Relaxed structures: HfTaSi2

Films of HfTaSi2 with (11-20) faces were cut to different thicknesses. Each has the bulk's composition, and bare surfaces. Indices refer to the conventional cell of the ordered crystal (R-3m). On the cubic axes of the simpler crystal in which Hf and Ta aren't told apart, (11-20) is of the type {110}. The in-plane lattice was held at the bulk's, and all atoms relaxed.

HfTaSi2 (R-3m), relaxed in PBEsol (GPAW):
{"group": "R-3m", "cell": {"a": 3.668, "c": 18.138}, "sites": [["Hf", "3b", 0, 0, 0.5], ["Si", "6c", 0, 0, 0.2537], ["Ta", "3a", 0, 0, 0]]}

The (11-20) surface of HfTaSi2 (R-3m), 3.7 Å film, relaxed in PBEsol (GPAW):
8
Lattice="6.406 0 0 -2.101 5.9968 0 0 0 14.8314" pbc="T T F"
Si 0.994 1.602 6.207
Si 3.311 4.395 6.207
Hf 3.203 0 6.83
Ta -1.05 2.998 7.068
Ta 0 0 7.763
Hf 2.153 2.998 8.002
Si 4.362 1.397 8.625
Si -0.057 4.6 8.625

The (11-20) surface of HfTaSi2 (R-3m), 5.5 Å film, relaxed in PBEsol (GPAW):
12
Lattice="6.406 0 0 -2.101 5.9968 0 0 0 16.6627" pbc="T T F"
Si 0.947 1.486 6.304
Si 3.358 4.511 6.304
Hf 3.203 0 6.563
Ta -1.05 2.998 6.844
Ta 0 0 8.331
Si 4.278 1.4 8.331
Hf 2.153 2.998 8.331
Si 0.027 4.597 8.331
Ta -1.05 2.998 9.819
Hf 3.203 0 10.1
Si 0.947 1.486 10.359
Si 3.358 4.511 10.359

The (11-20) surface of HfTaSi2 (R-3m), 7.3 Å film, relaxed in PBEsol (GPAW):
16
Lattice="6.406 0 0 -2.101 5.9968 0 0 0 18.4941" pbc="T T F"
Si 0.938 1.529 6.211
Si 3.367 4.467 6.211
Hf 3.203 0 6.838
Ta -1.05 2.998 6.96
Ta 0 0 8.074
Hf 2.153 2.998 8.113
Si 4.339 1.509 8.589
Si -0.034 4.488 8.589
Si 1.016 1.49 9.905
Si 3.289 4.507 9.905
Hf 3.203 0 10.382
Ta -1.05 2.998 10.42
Ta 0 0 11.534
Hf 2.153 2.998 11.656
Si 4.417 1.469 12.283
Si -0.112 4.528 12.283
